Trigonal NiMnSSe from first principles

NiMnSSe was derived from CdMnSSe (Cm; itself made from MnS by substitution) by replacing Cd by Ni.

How was it computed?
Structure relaxed by PBEsol in a DFT program. Relaxed separately: the machine-learned potential PET-OMat-S.

Computing times, on virtual CPUs of a shared Intel Xeon (Granite Rapids) server
Method | k-points | One run
PBEsol | 10×10×10 | 2.3 min on 6 CPUs
PET-OMat-S | n/a | under 1 s on 1 CPU
One run is the wall time to compute the 8-atom cell from scratch, at fixed geometry with those k-points, plus any analysis of its bands, orbitals and charges, which differs between methods.

The density of states is a broadened average over interpolated bands, and can be 20% or more from the value at the Fermi level itself. The formation energy's elemental references include antiferromagnetic fcc Mn and the S8 molecule. Bulk NiMnSSe was computed with one antiparallel order, which can lower its symmetry. At its relaxed geometry under PBEsol, the parallel order ends within 15 meV per magnetic atom, so the true order is left open.

Where are the atoms?
The crystal is trigonal (R3m). Its 8-atom cell in POSCAR format:
NiMnSSe
1.0
1.7457 -3.0236 0
-1.7457 -3.0236 0
1.7457 1.0079 -11.1099
S Mn Se Ni
2 2 2 2
Direct
0.628 0.744 0.1161
0.128 0.744 0.6161
0.2566 0.4868 0.2303
0.7566 0.4868 0.7303
0.8755 0.2489 0.3734
0.3755 0.2489 0.8734
0.9899 0.0202 0.0303
0.4899 0.0202 0.5303

What does the calculation predict?
Property | Method and value
Formation energy (eV/atom) | PBEsol gives −0.319, PET-OMat-S gives −0.308
Volume per atom (Å³) | PBEsol gives 14.66, PET-OMat-S gives 15.60
Bulk modulus (GPa) | PET-OMat-S gives 80
Density of states within 0.4 eV of E_F (states/eV per atom) | PBEsol gives 0.60

It has no band gap in PBEsol, and the states at the Fermi level are mainly Ni d and Mn d. r2SCAN in a DFT program has no result, as it didn't converge within the allowed steps.

What is known of its stability?
At 0 K, PET-OMat-S finds no imaginary vibration in a supercell of 32 atoms.